Crystal record: Ta3W2V (P4/mmm)

This crystal was derived from Ta3W2Mo (P4/mmm) by replacing Mo by V.

How was it computed?
We optimised the atoms and lattice with plane-wave r2SCAN, keeping the symmetry. For comparison we relaxed it with the hybrid HSE06, PBEsol and the machine-learned potential SevenNet-l3i5.

Computing times, on virtual CPUs of a shared Intel Xeon server
Method | k-points | One run
r2SCAN | 11×11×4 | 70 s on 1 CPU
PBEsol | 11×11×4 | 52 s on 1 CPU
r2SCAN (second run) | 11×11×4 | 1.8 min on 1 CPU
HSE06 | 9×9×3 | 92 s on 2 CPUs
HSE03 | 9×9×3 | 91 s on 2 CPUs
SevenNet-l3i5 | n/a | under 1 s on 1 CPU
One run is the wall time to compute the 6-atom cell from scratch, at fixed geometry with those k-points, plus any analysis of its bands, orbitals and charges, which differs between methods.

HSE06 tends to make a metal's bands too wide and its moments too large, so a GGA is often nearer to measurement. The density of states is a broadened average over interpolated bands, and can be 20% or more from the value at the Fermi level itself.

Where are the atoms?
The crystal is tetragonal (P4/mmm). Its primitive cell in extended XYZ format, in Å:
6
Lattice="3.2139 0 0 0 3.2139 0 0 0 9.5653" pbc="T T T"
V 1.607 1.607 4.783
Ta 0 0 0
Ta 0 0 3.217
Ta 0 0 6.348
W 1.607 1.607 1.628
W 1.607 1.607 7.937

What does the calculation predict?
Property | r2SCAN | HSE06 | PBEsol | SevenNet-l3i5
Formation energy (eV/atom) | −0.051 | −0.046 | −0.052 | −0.150
Volume per atom (Å³) | 16.47 | 16.47 | 16.16 | 16.58
Bulk modulus (GPa) | n/a | 237 | 237 | 235
Density of states at E_F (states/eV per atom) | 1.00 | 0.86 | 1.01 | n/a
Shear modulus (GPa) | n/a | n/a | 68 | 50
Debye temperature from elasticity (K) | n/a | n/a | 269 | 234
Highest phonon at Γ (cm⁻¹) | 237 | 229 | 241 | 232

It has no band gap in r2SCAN, and the states at the Fermi level are mainly Ta d, V d and W d. It has none in HSE06 or HSE03 either.

What is known of its stability?
At 0 K, r2SCAN finds no imaginary vibration at the zone centre.